Relaxed structures: LaCuOTe

One point defect at a time was put into LaCuOTe: O vacancy; Cu vacancy; H interstitial. The perfect cell has 32 atoms. Its lattice was held, and the atoms relaxed.

A neutral O vacancy in LaCuOTe (P4/nmm), 32-atom cell, relaxed in PBE (VASP):
{"group": "I-4m2", "cell": {"a": 8.379, "c": 18.856}, "sites": [["Cu", "2c", 0, 0.5, 0.25], ["Cu", "2d", 0, 0.5, 0.75], ["Cu", "4e", 0, 0, 0.2491], ["Cu", "8h", 0.2465, 0.2535, 0.25], ["La", "8i", 0, 0.2502, 0.4371], ["La", "8i", 0, 0.2576, 0.9344], ["O", "2b", 0, 0, 0.5], ["O", "4f", 0, 0.5, 0.0006], ["O", "8g", 0.2473, 0.2473, 0], ["Te", "8i", 0, 0.2485, 0.1605], ["Te", "8i", 0, 0.2491, 0.6632]]}

A neutral Cu vacancy in LaCuOTe (P4/nmm), 32-atom cell, relaxed in PBE (VASP):
{"group": "I-4m2", "cell": {"a": 8.379, "c": 18.856}, "sites": [["Cu", "2b", 0, 0, 0.5], ["Cu", "4f", 0, 0.5, 0.5026], ["Cu", "8g", 0.2492, 0.2492, 0], ["La", "8i", 0, 0.2473, 0.1885], ["La", "8i", 0, 0.254, 0.686], ["O", "2c", 0, 0.5, 0.25], ["O", "2d", 0, 0.5, 0.75], ["O", "4e", 0, 0, 0.2517], ["O", "8h", 0.2493, 0.2507, 0.75], ["Te", "8i", 0, 0.2445, 0.9147], ["Te", "8i", 0, 0.2508, 0.4136]]}

A neutral H interstitial in LaCuOTe (P4/nmm), 32-atom cell, spin-polarized, relaxed in PBE (VASP):
33
Lattice="0 8.3788 0 -8.3788 0 0 4.1894 4.1894 9.4279" pbc="T T T"
O -6.297 2.072 0.016
O -2.084 2.074 0.005
O -4.185 4.184 0.016
O -4.188 8.35 0.005
La -6.295 4.182 1.166
La -2.099 4.187 1.173
La -6.3 8.365 1.173
La -2.088 8.353 1.168
Te -4.301 2.188 2.976
Te 0.037 6.229 2.975
Te -0.201 2.068 3.16
Te -4.181 6.467 3.16
Cu -1.995 6.182 4.646
Cu 0.084 8.261 4.646
Cu 0.063 4.226 4.726
Cu -4.122 4.333 4.67
Cu 2.04 6.203 4.726
Cu 1.933 10.388 4.67
Cu -4.21 8.679 4.929
Cu -2.413 10.476 4.929
H -3.871 10.137 5.742
Te 2.151 4.115 6.342
Te -2.038 4.21 6.396
Te -1.942 8.207 6.385
Te 2.056 8.303 6.396
La -4.182 6.259 8.235
La -4.171 10.437 8.2
La 0.006 10.448 8.235
La 0.021 6.245 8.277
O -4.19 8.351 9.41
O -2.085 10.456 9.41
O 2.098 10.453 9.415
O -4.188 12.546 9.415
